Relaxed structures: Ge3Si6C

A uniaxial stress strained Ge3Si6C along [001]. Positive strain is tensile. Indices refer to the conventional cell of the ordered crystal (Cm). The atoms and the rest of the lattice relaxed, so that the only stress is the imposed one.

Ge3Si6C (Cm), relaxed in r2SCAN (our DFT code):
{"group": "Cm", "cell": {"a": 12.466, "b": 3.757, "c": 9.221, "beta": 119.48}, "sites": [["C", "2a", 0.0011, 0, 0.7475], ["Ge", "2a", 0.0045, 0, 0.5314], ["Ge", "2a", 0.0833, 0.5, 0.8692], ["Ge", "2a", 0.3258, 0.5, 0.7044], ["Si", "2a", 0.0919, 0.5, 0.1364], ["Si", "2a", 0.1933, 0, 0.2927], ["Si", "2a", 0.2066, 0, 0.5546], ["Si", "2a", 0.2983, 0.5, 0.9449], ["Si", "2a", 0.3951, 0, 0.1057], ["Si", "2a", 0.4002, 0, 0.3631]]}

Ge3Si6C (Cm), relaxed in PBEsol (our DFT code):
{"group": "Cm", "cell": {"a": 12.444, "b": 3.747, "c": 9.207, "beta": 119.5}, "sites": [["C", "2a", 0.0019, 0, 0.7484], ["Ge", "2a", 0.0049, 0, 0.5327], ["Ge", "2a", 0.0827, 0.5, 0.8678], ["Ge", "2a", 0.3269, 0.5, 0.7048], ["Si", "2a", 0.0914, 0.5, 0.1351], ["Si", "2a", 0.1928, 0, 0.2923], ["Si", "2a", 0.2065, 0, 0.5547], ["Si", "2a", 0.298, 0.5, 0.9444], ["Si", "2a", 0.3948, 0, 0.1062], ["Si", "2a", 0.4001, 0, 0.3637]]}

Ge3Si6C (Cm), relaxed in BEEF-vdW (VASP):
{"group": "Cm", "cell": {"a": 12.572, "b": 3.79, "c": 9.292, "beta": 119.48}, "sites": [["C", "2a", 0.0012, 0, 0.7472], ["Ge", "2a", 0.0038, 0, 0.5296], ["Ge", "2a", 0.0841, 0.5, 0.8707], ["Ge", "2a", 0.3254, 0.5, 0.7042], ["Si", "2a", 0.092, 0.5, 0.1385], ["Si", "2a", 0.1933, 0, 0.2927], ["Si", "2a", 0.2064, 0, 0.5535], ["Si", "2a", 0.2996, 0.5, 0.9467], ["Si", "2a", 0.3954, 0, 0.1059], ["Si", "2a", 0.3989, 0, 0.3611]]}

Ge3Si6C (Cm), relaxed in r2SCAN+rVV10 (our DFT code):
{"group": "Cm", "cell": {"a": 12.441, "b": 3.748, "c": 9.204, "beta": 119.49}, "sites": [["C", "2a", 0.4987, 0.5, 0.2522], ["Ge", "2a", 0.174, 0, 0.2955], ["Ge", "2a", 0.4168, 0, 0.1311], ["Ge", "2a", 0.4954, 0.5, 0.4683], ["Si", "2a", 0.0997, 0.5, 0.6366], ["Si", "2a", 0.1051, 0.5, 0.8942], ["Si", "2a", 0.2019, 0, 0.0553], ["Si", "2a", 0.2934, 0.5, 0.4454], ["Si", "2a", 0.3068, 0.5, 0.7074], ["Si", "2a", 0.4083, 0, 0.864]]}

Ge3Si6C (Cm), relaxed in HSE06 (our DFT code):
{"group": "Cm", "cell": {"a": 12.461, "b": 3.747, "c": 9.219, "beta": 119.45}, "sites": [["C", "2a", 0.4985, 0.5, 0.2521], ["Ge", "2a", 0.1735, 0, 0.2954], ["Ge", "2a", 0.4171, 0, 0.1314], ["Ge", "2a", 0.4955, 0.5, 0.4679], ["Si", "2a", 0.1, 0.5, 0.6369], ["Si", "2a", 0.105, 0.5, 0.894], ["Si", "2a", 0.2017, 0, 0.0552], ["Si", "2a", 0.2935, 0.5, 0.4456], ["Si", "2a", 0.3069, 0.5, 0.7074], ["Si", "2a", 0.4084, 0, 0.8639]]}

Ge3Si6C (Cm), relaxed in HISS (our DFT code):
{"group": "Cm", "cell": {"a": 12.402, "b": 3.727, "c": 9.178, "beta": 119.42}, "sites": [["C", "2a", 0.0012, 0, 0.7476], ["Ge", "2a", 0.0046, 0, 0.5323], ["Ge", "2a", 0.0828, 0.5, 0.8684], ["Ge", "2a", 0.3264, 0.5, 0.7047], ["Si", "2a", 0.0917, 0.5, 0.1358], ["Si", "2a", 0.1933, 0, 0.2927], ["Si", "2a", 0.2066, 0, 0.5546], ["Si", "2a", 0.298, 0.5, 0.9445], ["Si", "2a", 0.3951, 0, 0.1059], ["Si", "2a", 0.4003, 0, 0.3635]]}

Ge3Si6C (Cm), -3% uniaxial strain along [001], relaxed in r2SCAN (our DFT code):
{"group": "Cm", "cell": {"a": 12.434, "b": 3.776, "c": 8.945, "beta": 118.62}, "sites": [["C", "2a", 0.0014, 0, 0.7489], ["Ge", "2a", 0.0051, 0, 0.5295], ["Ge", "2a", 0.0827, 0.5, 0.8683], ["Ge", "2a", 0.3266, 0.5, 0.7036], ["Si", "2a", 0.0916, 0.5, 0.1382], ["Si", "2a", 0.1935, 0, 0.2907], ["Si", "2a", 0.2077, 0, 0.5568], ["Si", "2a", 0.297, 0.5, 0.9459], ["Si", "2a", 0.3944, 0, 0.1036], ["Si", "2a", 0.4001, 0, 0.3644]]}

Ge3Si6C (Cm), -3% uniaxial strain along [001], relaxed in PBEsol (our DFT code):
{"group": "Cm", "cell": {"a": 12.418, "b": 3.768, "c": 8.931, "beta": 118.63}, "sites": [["C", "2a", 0.0021, 0, 0.7499], ["Ge", "2a", 0.0057, 0, 0.5306], ["Ge", "2a", 0.0818, 0.5, 0.8665], ["Ge", "2a", 0.3278, 0.5, 0.7041], ["Si", "2a", 0.0911, 0.5, 0.1371], ["Si", "2a", 0.1931, 0, 0.2902], ["Si", "2a", 0.208, 0, 0.5572], ["Si", "2a", 0.2963, 0.5, 0.9453], ["Si", "2a", 0.3941, 0, 0.1038], ["Si", "2a", 0.4001, 0, 0.3652]]}

Ge3Si6C (Cm), -3% uniaxial strain along [001], relaxed in BEEF-vdW (VASP):
{"group": "Cm", "cell": {"a": 12.536, "b": 3.808, "c": 9.013, "beta": 118.63}, "sites": [["C", "2a", 0.0015, 0, 0.7486], ["Ge", "2a", 0.0043, 0, 0.5279], ["Ge", "2a", 0.0835, 0.5, 0.8698], ["Ge", "2a", 0.3261, 0.5, 0.7035], ["Si", "2a", 0.0917, 0.5, 0.14], ["Si", "2a", 0.1933, 0, 0.2906], ["Si", "2a", 0.2074, 0, 0.5557], ["Si", "2a", 0.2984, 0.5, 0.9475], ["Si", "2a", 0.3949, 0, 0.1038], ["Si", "2a", 0.3987, 0, 0.3625]]}

Ge3Si6C (Cm), -3% uniaxial strain along [001], relaxed in r2SCAN+rVV10 (our DFT code):
{"group": "Cm", "cell": {"a": 12.41, "b": 3.768, "c": 8.928, "beta": 118.63}, "sites": [["C", "2a", 0.0016, 0, 0.7493], ["Ge", "2a", 0.0053, 0, 0.5297], ["Ge", "2a", 0.0825, 0.5, 0.868], ["Ge", "2a", 0.3268, 0.5, 0.7037], ["Si", "2a", 0.0915, 0.5, 0.1379], ["Si", "2a", 0.1934, 0, 0.2906], ["Si", "2a", 0.2077, 0, 0.5569], ["Si", "2a", 0.2967, 0.5, 0.9457], ["Si", "2a", 0.3943, 0, 0.1036], ["Si", "2a", 0.4002, 0, 0.3647]]}

Ge3Si6C (Cm), -3% uniaxial strain along [001], relaxed in HSE06 (our DFT code):
{"group": "Cm", "cell": {"a": 12.43, "b": 3.767, "c": 8.943, "beta": 118.58}, "sites": [["C", "2a", 0.0017, 0, 0.7494], ["Ge", "2a", 0.0052, 0, 0.5301], ["Ge", "2a", 0.0823, 0.5, 0.8676], ["Ge", "2a", 0.3273, 0.5, 0.7038], ["Si", "2a", 0.0913, 0.5, 0.1379], ["Si", "2a", 0.1933, 0, 0.2906], ["Si", "2a", 0.2077, 0, 0.5567], ["Si", "2a", 0.2969, 0.5, 0.9457], ["Si", "2a", 0.3944, 0, 0.1038], ["Si", "2a", 0.3998, 0, 0.3644]]}

Ge3Si6C (Cm), -3% uniaxial strain along [001], relaxed in HISS (our DFT code):
{"group": "Cm", "cell": {"a": 12.369, "b": 3.746, "c": 8.903, "beta": 118.54}, "sites": [["C", "2a", 0.0014, 0, 0.7491], ["Ge", "2a", 0.0052, 0, 0.5303], ["Ge", "2a", 0.0822, 0.5, 0.8675], ["Ge", "2a", 0.3271, 0.5, 0.7038], ["Si", "2a", 0.0915, 0.5, 0.1376], ["Si", "2a", 0.1935, 0, 0.2908], ["Si", "2a", 0.2077, 0, 0.5568], ["Si", "2a", 0.2967, 0.5, 0.9454], ["Si", "2a", 0.3945, 0, 0.1038], ["Si", "2a", 0.4002, 0, 0.3647]]}

Ge3Si6C (Cm), -1.5% uniaxial strain along [001], relaxed in r2SCAN (our DFT code):
{"group": "Cm", "cell": {"a": 12.448, "b": 3.766, "c": 9.083, "beta": 119.06}, "sites": [["C", "2a", 0.4988, 0.5, 0.2518], ["Ge", "2a", 0.1738, 0, 0.2959], ["Ge", "2a", 0.417, 0, 0.1312], ["Ge", "2a", 0.4953, 0.5, 0.4695], ["Si", "2a", 0.0998, 0.5, 0.6363], ["Si", "2a", 0.1052, 0.5, 0.8953], ["Si", "2a", 0.2023, 0, 0.0546], ["Si", "2a", 0.2929, 0.5, 0.4444], ["Si", "2a", 0.3066, 0.5, 0.7082], ["Si", "2a", 0.4083, 0, 0.8628]]}

Ge3Si6C (Cm), -1.5% uniaxial strain along [001], relaxed in PBEsol (our DFT code):
{"group": "Cm", "cell": {"a": 12.429, "b": 3.757, "c": 9.069, "beta": 119.07}, "sites": [["C", "2a", 0.002, 0, 0.7491], ["Ge", "2a", 0.0053, 0, 0.5317], ["Ge", "2a", 0.0822, 0.5, 0.8672], ["Ge", "2a", 0.3274, 0.5, 0.7045], ["Si", "2a", 0.0913, 0.5, 0.136], ["Si", "2a", 0.1929, 0, 0.2913], ["Si", "2a", 0.2072, 0, 0.5559], ["Si", "2a", 0.2972, 0.5, 0.9448], ["Si", "2a", 0.3945, 0, 0.1051], ["Si", "2a", 0.4001, 0, 0.3644]]}

Ge3Si6C (Cm), -1.5% uniaxial strain along [001], relaxed in BEEF-vdW (VASP):
{"group": "Cm", "cell": {"a": 12.552, "b": 3.798, "c": 9.152, "beta": 119.05}, "sites": [["C", "2a", 0.0013, 0, 0.7478], ["Ge", "2a", 0.004, 0, 0.5288], ["Ge", "2a", 0.0838, 0.5, 0.8703], ["Ge", "2a", 0.3258, 0.5, 0.7039], ["Si", "2a", 0.0919, 0.5, 0.1392], ["Si", "2a", 0.1933, 0, 0.2917], ["Si", "2a", 0.2069, 0, 0.5546], ["Si", "2a", 0.299, 0.5, 0.9471], ["Si", "2a", 0.3952, 0, 0.1049], ["Si", "2a", 0.3988, 0, 0.3618]]}

Ge3Si6C (Cm), -1.5% uniaxial strain along [001], relaxed in r2SCAN+rVV10 (our DFT code):
{"group": "Cm", "cell": {"a": 12.424, "b": 3.758, "c": 9.066, "beta": 119.06}, "sites": [["C", "2a", 0.0014, 0, 0.7485], ["Ge", "2a", 0.0049, 0, 0.5308], ["Ge", "2a", 0.0829, 0.5, 0.8685], ["Ge", "2a", 0.3264, 0.5, 0.7041], ["Si", "2a", 0.0916, 0.5, 0.1368], ["Si", "2a", 0.1933, 0, 0.2916], ["Si", "2a", 0.2071, 0, 0.5557], ["Si", "2a", 0.2974, 0.5, 0.9451], ["Si", "2a", 0.3946, 0, 0.1048], ["Si", "2a", 0.4003, 0, 0.364]]}

Ge3Si6C (Cm), -1.5% uniaxial strain along [001], relaxed in HSE06 (our DFT code):
{"group": "Cm", "cell": {"a": 12.444, "b": 3.757, "c": 9.081, "beta": 119.01}, "sites": [["C", "2a", 0.4984, 0.5, 0.2514], ["Ge", "2a", 0.1731, 0, 0.2958], ["Ge", "2a", 0.4174, 0, 0.1318], ["Ge", "2a", 0.4952, 0.5, 0.4689], ["Si", "2a", 0.1001, 0.5, 0.6363], ["Si", "2a", 0.1053, 0.5, 0.895], ["Si", "2a", 0.2024, 0, 0.0548], ["Si", "2a", 0.2929, 0.5, 0.4445], ["Si", "2a", 0.3068, 0.5, 0.7083], ["Si", "2a", 0.4085, 0, 0.8631]]}

Ge3Si6C (Cm), -1.5% uniaxial strain along [001], relaxed in HISS (our DFT code):
{"group": "Cm", "cell": {"a": 12.384, "b": 3.736, "c": 9.04, "beta": 118.98}, "sites": [["C", "2a", 0.0013, 0, 0.7483], ["Ge", "2a", 0.0049, 0, 0.5314], ["Ge", "2a", 0.0825, 0.5, 0.868], ["Ge", "2a", 0.3268, 0.5, 0.7043], ["Si", "2a", 0.0916, 0.5, 0.1366], ["Si", "2a", 0.1934, 0, 0.2918], ["Si", "2a", 0.2071, 0, 0.5557], ["Si", "2a", 0.2973, 0.5, 0.9449], ["Si", "2a", 0.3948, 0, 0.1049], ["Si", "2a", 0.4003, 0, 0.364]]}

Ge3Si6C (Cm), +1.5% uniaxial strain along [001], relaxed in r2SCAN (our DFT code):
{"group": "Cm", "cell": {"a": 12.487, "b": 3.748, "c": 9.36, "beta": 119.91}, "sites": [["C", "2a", 0.001, 0, 0.7469], ["Ge", "2a", 0.0042, 0, 0.5322], ["Ge", "2a", 0.0836, 0.5, 0.8695], ["Ge", "2a", 0.3255, 0.5, 0.7047], ["Si", "2a", 0.092, 0.5, 0.1358], ["Si", "2a", 0.1932, 0, 0.2936], ["Si", "2a", 0.2061, 0, 0.5536], ["Si", "2a", 0.2989, 0.5, 0.9446], ["Si", "2a", 0.3953, 0, 0.1066], ["Si", "2a", 0.4002, 0, 0.3626]]}

Ge3Si6C (Cm), +1.5% uniaxial strain along [001], relaxed in PBEsol (our DFT code):
{"group": "Cm", "cell": {"a": 12.462, "b": 3.737, "c": 9.345, "beta": 119.94}, "sites": [["C", "2a", 0.4983, 0.5, 0.2523], ["Ge", "2a", 0.1734, 0, 0.2949], ["Ge", "2a", 0.417, 0, 0.1319], ["Ge", "2a", 0.4954, 0.5, 0.4664], ["Si", "2a", 0.0998, 0.5, 0.6369], ["Si", "2a", 0.1049, 0.5, 0.8928], ["Si", "2a", 0.2013, 0, 0.0559], ["Si", "2a", 0.2941, 0.5, 0.4464], ["Si", "2a", 0.3073, 0.5, 0.7068], ["Si", "2a", 0.4085, 0, 0.8657]]}

Ge3Si6C (Cm), +1.5% uniaxial strain along [001], relaxed in BEEF-vdW (VASP):
{"group": "Cm", "cell": {"a": 12.594, "b": 3.782, "c": 9.431, "beta": 119.9}, "sites": [["C", "2a", 0.0011, 0, 0.7466], ["Ge", "2a", 0.0036, 0, 0.5304], ["Ge", "2a", 0.0843, 0.5, 0.871], ["Ge", "2a", 0.3251, 0.5, 0.7044], ["Si", "2a", 0.0921, 0.5, 0.1379], ["Si", "2a", 0.1932, 0, 0.2935], ["Si", "2a", 0.206, 0, 0.5525], ["Si", "2a", 0.3001, 0.5, 0.9463], ["Si", "2a", 0.3956, 0, 0.1067], ["Si", "2a", 0.3989, 0, 0.3606]]}

Ge3Si6C (Cm), +1.5% uniaxial strain along [001], relaxed in r2SCAN+rVV10 (our DFT code):
{"group": "Cm", "cell": {"a": 12.461, "b": 3.739, "c": 9.343, "beta": 119.91}, "sites": [["C", "2a", 0.0012, 0, 0.7472], ["Ge", "2a", 0.0044, 0, 0.5326], ["Ge", "2a", 0.0834, 0.5, 0.8693], ["Ge", "2a", 0.3257, 0.5, 0.7047], ["Si", "2a", 0.0918, 0.5, 0.1353], ["Si", "2a", 0.1931, 0, 0.2935], ["Si", "2a", 0.206, 0, 0.5536], ["Si", "2a", 0.2987, 0.5, 0.9443], ["Si", "2a", 0.3952, 0, 0.1067], ["Si", "2a", 0.4004, 0, 0.3629]]}

Ge3Si6C (Cm), +1.5% uniaxial strain along [001], relaxed in HSE06 (our DFT code):
{"group": "Cm", "cell": {"a": 12.481, "b": 3.739, "c": 9.358, "beta": 119.88}, "sites": [["C", "2a", 0.0014, 0, 0.7472], ["Ge", "2a", 0.0043, 0, 0.5329], ["Ge", "2a", 0.0832, 0.5, 0.8689], ["Ge", "2a", 0.3262, 0.5, 0.7049], ["Si", "2a", 0.0917, 0.5, 0.1354], ["Si", "2a", 0.1931, 0, 0.2934], ["Si", "2a", 0.206, 0, 0.5534], ["Si", "2a", 0.2989, 0.5, 0.9444], ["Si", "2a", 0.3953, 0, 0.1068], ["Si", "2a", 0.4, 0, 0.3626]]}

Ge3Si6C (Cm), +1.5% uniaxial strain along [001], relaxed in HISS (our DFT code):
{"group": "Cm", "cell": {"a": 12.423, "b": 3.718, "c": 9.316, "beta": 119.85}, "sites": [["C", "2a", 0.0011, 0, 0.747], ["Ge", "2a", 0.0044, 0, 0.5331], ["Ge", "2a", 0.083, 0.5, 0.8687], ["Ge", "2a", 0.3261, 0.5, 0.7049], ["Si", "2a", 0.0918, 0.5, 0.1351], ["Si", "2a", 0.1932, 0, 0.2935], ["Si", "2a", 0.2061, 0, 0.5537], ["Si", "2a", 0.2985, 0.5, 0.9441], ["Si", "2a", 0.3953, 0, 0.1067], ["Si", "2a", 0.4004, 0, 0.363]]}

Ge3Si6C (Cm), +3% uniaxial strain along [001], relaxed in r2SCAN (our DFT code):
{"group": "Cm", "cell": {"a": 12.511, "b": 3.741, "c": 9.498, "beta": 120.32}, "sites": [["C", "2a", 0.0009, 0, 0.7463], ["Ge", "2a", 0.004, 0, 0.5329], ["Ge", "2a", 0.0838, 0.5, 0.8698], ["Ge", "2a", 0.3252, 0.5, 0.7048], ["Si", "2a", 0.092, 0.5, 0.1353], ["Si", "2a", 0.1932, 0, 0.2943], ["Si", "2a", 0.2057, 0, 0.5528], ["Si", "2a", 0.2994, 0.5, 0.9443], ["Si", "2a", 0.3955, 0, 0.1073], ["Si", "2a", 0.4002, 0, 0.3622]]}

Ge3Si6C (Cm), +3% uniaxial strain along [001], relaxed in PBEsol (our DFT code):
{"group": "Cm", "cell": {"a": 12.483, "b": 3.728, "c": 9.483, "beta": 120.38}, "sites": [["C", "2a", 0.0016, 0, 0.7471], ["Ge", "2a", 0.0044, 0, 0.5344], ["Ge", "2a", 0.0833, 0.5, 0.8684], ["Ge", "2a", 0.3263, 0.5, 0.7054], ["Si", "2a", 0.0916, 0.5, 0.1337], ["Si", "2a", 0.1926, 0, 0.294], ["Si", "2a", 0.2053, 0, 0.5525], ["Si", "2a", 0.2993, 0.5, 0.9438], ["Si", "2a", 0.3954, 0, 0.1081], ["Si", "2a", 0.4002, 0, 0.3627]]}

Ge3Si6C (Cm), +3% uniaxial strain along [001], relaxed in BEEF-vdW (VASP):
{"group": "Cm", "cell": {"a": 12.62, "b": 3.775, "c": 9.57, "beta": 120.31}, "sites": [["C", "2a", 0.001, 0, 0.7461], ["Ge", "2a", 0.0034, 0, 0.5311], ["Ge", "2a", 0.0845, 0.5, 0.8712], ["Ge", "2a", 0.3248, 0.5, 0.7046], ["Si", "2a", 0.0922, 0.5, 0.1375], ["Si", "2a", 0.1932, 0, 0.2943], ["Si", "2a", 0.2056, 0, 0.5516], ["Si", "2a", 0.3006, 0.5, 0.946], ["Si", "2a", 0.3958, 0, 0.1074], ["Si", "2a", 0.399, 0, 0.3602]]}

Ge3Si6C (Cm), +3% uniaxial strain along [001], relaxed in r2SCAN+rVV10 (our DFT code):
{"group": "Cm", "cell": {"a": 12.484, "b": 3.732, "c": 9.481, "beta": 120.33}, "sites": [["C", "2a", 0.4989, 0.5, 0.2534], ["Ge", "2a", 0.1746, 0, 0.2951], ["Ge", "2a", 0.4163, 0, 0.1305], ["Ge", "2a", 0.4958, 0.5, 0.4667], ["Si", "2a", 0.0996, 0.5, 0.6375], ["Si", "2a", 0.1046, 0.5, 0.8926], ["Si", "2a", 0.2007, 0, 0.056], ["Si", "2a", 0.2944, 0.5, 0.4473], ["Si", "2a", 0.3069, 0.5, 0.7058], ["Si", "2a", 0.4081, 0, 0.8652]]}

Ge3Si6C (Cm), +3% uniaxial strain along [001], relaxed in HSE06 (our DFT code):
{"group": "Cm", "cell": {"a": 12.504, "b": 3.731, "c": 9.496, "beta": 120.3}, "sites": [["C", "2a", 0.4987, 0.5, 0.2533], ["Ge", "2a", 0.1741, 0, 0.295], ["Ge", "2a", 0.4165, 0, 0.1309], ["Ge", "2a", 0.496, 0.5, 0.4664], ["Si", "2a", 0.0999, 0.5, 0.6378], ["Si", "2a", 0.1045, 0.5, 0.8924], ["Si", "2a", 0.2006, 0, 0.0558], ["Si", "2a", 0.2944, 0.5, 0.4475], ["Si", "2a", 0.307, 0.5, 0.7058], ["Si", "2a", 0.4082, 0, 0.8651]]}

Ge3Si6C (Cm), +3% uniaxial strain along [001], relaxed in HISS (our DFT code):
{"group": "Cm", "cell": {"a": 12.446, "b": 3.711, "c": 9.453, "beta": 120.27}, "sites": [["C", "2a", 0.001, 0, 0.7464], ["Ge", "2a", 0.0042, 0, 0.5338], ["Ge", "2a", 0.0833, 0.5, 0.8689], ["Ge", "2a", 0.3259, 0.5, 0.7051], ["Si", "2a", 0.0918, 0.5, 0.1346], ["Si", "2a", 0.1932, 0, 0.2943], ["Si", "2a", 0.2057, 0, 0.5529], ["Si", "2a", 0.2991, 0.5, 0.9439], ["Si", "2a", 0.3955, 0, 0.1074], ["Si", "2a", 0.4004, 0, 0.3626]]}

Ge3Si6C (Cm), +3% uniaxial strain along [001], other dimensions held, relaxed in r2SCAN (our DFT code):
{"group": "Cm", "cell": {"a": 12.558, "b": 3.757, "c": 9.498, "beta": 120.22}, "sites": [["C", "2a", 0.0007, 0, 0.7461], ["Ge", "2a", 0.0039, 0, 0.5325], ["Ge", "2a", 0.0838, 0.5, 0.8699], ["Ge", "2a", 0.3253, 0.5, 0.7047], ["Si", "2a", 0.0921, 0.5, 0.1359], ["Si", "2a", 0.1933, 0, 0.2943], ["Si", "2a", 0.2059, 0, 0.5531], ["Si", "2a", 0.2994, 0.5, 0.9445], ["Si", "2a", 0.3955, 0, 0.107], ["Si", "2a", 0.4001, 0, 0.3622]]}

Ge3Si6C (Cm), +3% uniaxial strain along [001], other dimensions held, relaxed in PBEsol (our DFT code):
{"group": "Cm", "cell": {"a": 12.536, "b": 3.747, "c": 9.483, "beta": 120.24}, "sites": [["C", "2a", 0.0014, 0, 0.7469], ["Ge", "2a", 0.0042, 0, 0.5339], ["Ge", "2a", 0.0833, 0.5, 0.8685], ["Ge", "2a", 0.3263, 0.5, 0.7051], ["Si", "2a", 0.0917, 0.5, 0.1344], ["Si", "2a", 0.1928, 0, 0.2939], ["Si", "2a", 0.2056, 0, 0.553], ["Si", "2a", 0.2993, 0.5, 0.944], ["Si", "2a", 0.3954, 0, 0.1076], ["Si", "2a", 0.4001, 0, 0.3626]]}

Ge3Si6C (Cm), +3% uniaxial strain along [001], other dimensions held, relaxed in BEEF-vdW (VASP):
{"group": "Cm", "cell": {"a": 12.664, "b": 3.79, "c": 9.57, "beta": 120.21}, "sites": [["C", "2a", 0.0008, 0, 0.7459], ["Ge", "2a", 0.0033, 0, 0.5307], ["Ge", "2a", 0.0845, 0.5, 0.8713], ["Ge", "2a", 0.3248, 0.5, 0.7044], ["Si", "2a", 0.0922, 0.5, 0.138], ["Si", "2a", 0.1933, 0, 0.2942], ["Si", "2a", 0.2058, 0, 0.5519], ["Si", "2a", 0.3006, 0.5, 0.9462], ["Si", "2a", 0.3958, 0, 0.1071], ["Si", "2a", 0.3988, 0, 0.3602]]}

Ge3Si6C (Cm), +3% uniaxial strain along [001], other dimensions held, relaxed in r2SCAN+rVV10 (our DFT code):
{"group": "Cm", "cell": {"a": 12.533, "b": 3.748, "c": 9.481, "beta": 120.22}, "sites": [["C", "2a", 0.0009, 0, 0.7464], ["Ge", "2a", 0.0041, 0, 0.5329], ["Ge", "2a", 0.0837, 0.5, 0.8696], ["Ge", "2a", 0.3254, 0.5, 0.7048], ["Si", "2a", 0.092, 0.5, 0.1354], ["Si", "2a", 0.1932, 0, 0.2942], ["Si", "2a", 0.2058, 0, 0.5531], ["Si", "2a", 0.2992, 0.5, 0.9442], ["Si", "2a", 0.3954, 0, 0.1071], ["Si", "2a", 0.4003, 0, 0.3624]]}

Ge3Si6C (Cm), +3% uniaxial strain along [001], other dimensions held, relaxed in HSE06 (our DFT code):
{"group": "Cm", "cell": {"a": 12.553, "b": 3.747, "c": 9.496, "beta": 120.18}, "sites": [["C", "2a", 0.001, 0, 0.7465], ["Ge", "2a", 0.004, 0, 0.5332], ["Ge", "2a", 0.0834, 0.5, 0.8692], ["Ge", "2a", 0.3259, 0.5, 0.7049], ["Si", "2a", 0.0918, 0.5, 0.1355], ["Si", "2a", 0.1932, 0, 0.2941], ["Si", "2a", 0.2058, 0, 0.5529], ["Si", "2a", 0.2994, 0.5, 0.9444], ["Si", "2a", 0.3955, 0, 0.1072], ["Si", "2a", 0.3999, 0, 0.3621]]}

Ge3Si6C (Cm), +3% uniaxial strain along [001], other dimensions held, relaxed in HISS (our DFT code):
{"group": "Cm", "cell": {"a": 12.493, "b": 3.727, "c": 9.453, "beta": 120.15}, "sites": [["C", "2a", 0.4992, 0.5, 0.2538], ["Ge", "2a", 0.1741, 0, 0.295], ["Ge", "2a", 0.4167, 0, 0.131], ["Ge", "2a", 0.4959, 0.5, 0.4666], ["Si", "2a", 0.0997, 0.5, 0.6374], ["Si", "2a", 0.1045, 0.5, 0.8929], ["Si", "2a", 0.201, 0, 0.0559], ["Si", "2a", 0.2941, 0.5, 0.4468], ["Si", "2a", 0.3067, 0.5, 0.7058], ["Si", "2a", 0.4081, 0, 0.8648]]}
